Relaxed structures: CoNi3Si4

The amount of Al in CoNi3Si4 was varied, by putting it in place of one Si atom (next to 1 Co, 6 Ni and 6 Si) in cells of 32, 16 and 8 atoms. In each cell the atoms and the lattice relaxed.

Al substituting for Si (next to 1 Co, 6 Ni and 6 Si) in CoNi3Si4 (R3), 6.25% Al, relaxed in PBE:
{"group": "R3", "cell": {"a": 12.69, "c": 7.796}, "sites": [["Al", "3a", 0, 0, 0.8483], ["Co", "3a", 0, 0, 0.1571], ["Co", "9b", 0.1673, 0.8324, 0.4825], ["Ni", "9b", 0.0493, 0.7003, 0.9502], ["Ni", "9b", 0.0525, 0.2062, 0.9546], ["Ni", "9b", 0.1338, 0.0162, 0.6101], ["Ni", "9b", 0.1505, 0.449, 0.9503], ["Si", "9b", 0.0205, 0.8839, 0.3825], ["Si", "9b", 0.0212, 0.3858, 0.3843], ["Si", "9b", 0.0327, 0.8155, 0.7178], ["Si", "9b", 0.1661, 0.8319, 0.1828], ["Si", "9b", 0.1881, 0.7177, 0.7164]]}

Al substituting for Si (next to 1 Co, 6 Ni and 6 Si) in CoNi3Si4 (R3), 12.5% Al, relaxed in PBE:
{"group": "R3", "cell": {"a": 6.334, "c": 15.712}, "sites": [["Al", "3a", 0, 0, 0.576], ["Co", "3a", 0, 0, 0.4208], ["Co", "3a", 0, 0, 0.9258], ["Ni", "9b", 0.024, 0.2553, 0.1899], ["Ni", "9b", 0.0331, 0.2678, 0.6949], ["Si", "3a", 0, 0, 0.0745], ["Si", "9b", 0.0996, 0.7024, 0.9739], ["Si", "9b", 0.1033, 0.7124, 0.4756]]}

Al substituting for Si (next to 1 Co, 6 Ni and 6 Si) in CoNi3Si4 (R3), 25% Al, relaxed in PBE:
{"group": "R3", "cell": {"a": 6.328, "c": 7.936}, "sites": [["Al", "3a", 0, 0, 0.8497], ["Co", "3a", 0, 0, 0.1563], ["Ni", "9b", 0.024, 0.7649, 0.6139], ["Si", "9b", 0.0998, 0.3915, 0.0508]]}
